Relaxed structures: Cr3Al4

Biaxial strain was applied to Cr3Al4 in the (001) plane. Positive strain is tensile. The atoms and the rest of the lattice relaxed, so that the only stress is the imposed one.

Cr3Al4 (I4/mmm), spin-polarized, relaxed in SCAN (VASP):
{"group": "I4/mmm", "cell": {"a": 2.982, "c": 20.898}, "sites": [["Al", "4e", 0, 0, 0.1526], ["Al", "4e", 0, 0, 0.4306], ["Cr", "2a", 0, 0, 0], ["Cr", "4e", 0, 0, 0.2787]]}

Cr3Al4 (I4/mmm), -0.8% biaxial strain in the (001) plane, spin-polarized, relaxed in PBEsol (VASP):
{"group": "I4/mmm", "cell": {"a": 2.967, "c": 20.882}, "sites": [["Al", "4e", 0, 0, 0.1517], ["Al", "4e", 0, 0, 0.4312], ["Cr", "2a", 0, 0, 0], ["Cr", "4e", 0, 0, 0.2788]]}

Cr3Al4 (I4/mmm), -0.8% biaxial strain in the (001) plane, spin-polarized, relaxed in SCAN (VASP):
{"group": "I4/mmm", "cell": {"a": 2.958, "c": 21.068}, "sites": [["Al", "4e", 0, 0, 0.153], ["Al", "4e", 0, 0, 0.4307], ["Cr", "2a", 0, 0, 0], ["Cr", "4e", 0, 0, 0.2786]]}

Cr3Al4 (I4/mmm), -1.6% biaxial strain in the (001) plane, spin-polarized, relaxed in PBEsol (VASP):
{"group": "I4/mmm", "cell": {"a": 2.943, "c": 21.088}, "sites": [["Al", "4e", 0, 0, 0.1522], ["Al", "4e", 0, 0, 0.4312], ["Cr", "2a", 0, 0, 0], ["Cr", "4e", 0, 0, 0.2787]]}

Cr3Al4 (I4/mmm), -1.6% biaxial strain in the (001) plane, spin-polarized, relaxed in SCAN (VASP):
{"group": "I4/mmm", "cell": {"a": 2.934, "c": 21.26}, "sites": [["Al", "4e", 0, 0, 0.1534], ["Al", "4e", 0, 0, 0.4308], ["Cr", "2a", 0, 0, 0], ["Cr", "4e", 0, 0, 0.2785]]}

Cr3Al4 (I4/mmm), -2.4% biaxial strain in the (001) plane, spin-polarized, relaxed in PBEsol (VASP):
{"group": "I4/mmm", "cell": {"a": 2.919, "c": 21.309}, "sites": [["Al", "4e", 0, 0, 0.1526], ["Al", "4e", 0, 0, 0.4312], ["Cr", "2a", 0, 0, 0], ["Cr", "4e", 0, 0, 0.2785]]}

Cr3Al4 (I4/mmm), -2.4% biaxial strain in the (001) plane, spin-polarized, relaxed in SCAN (VASP):
{"group": "I4/mmm", "cell": {"a": 2.91, "c": 21.463}, "sites": [["Al", "4e", 0, 0, 0.1537], ["Al", "4e", 0, 0, 0.4308], ["Cr", "2a", 0, 0, 0], ["Cr", "4e", 0, 0, 0.2783]]}

Cr3Al4 (I4/mmm), -2.4% biaxial strain in the (001) plane, other dimensions held, spin-polarized, relaxed in PBEsol (VASP):
{"group": "I4/mmm", "cell": {"a": 2.919, "c": 20.688}, "sites": [["Al", "4e", 0, 0, 0.1512], ["Al", "4e", 0, 0, 0.431], ["Cr", "2a", 0, 0, 0], ["Cr", "4e", 0, 0, 0.279]]}

Cr3Al4 (I4/mmm), -2.4% biaxial strain in the (001) plane, other dimensions held, spin-polarized, relaxed in SCAN (VASP):
{"group": "I4/mmm", "cell": {"a": 2.91, "c": 20.899}, "sites": [["Al", "4e", 0, 0, 0.1523], ["Al", "4e", 0, 0, 0.4307], ["Cr", "2a", 0, 0, 0], ["Cr", "4e", 0, 0, 0.2788]]}
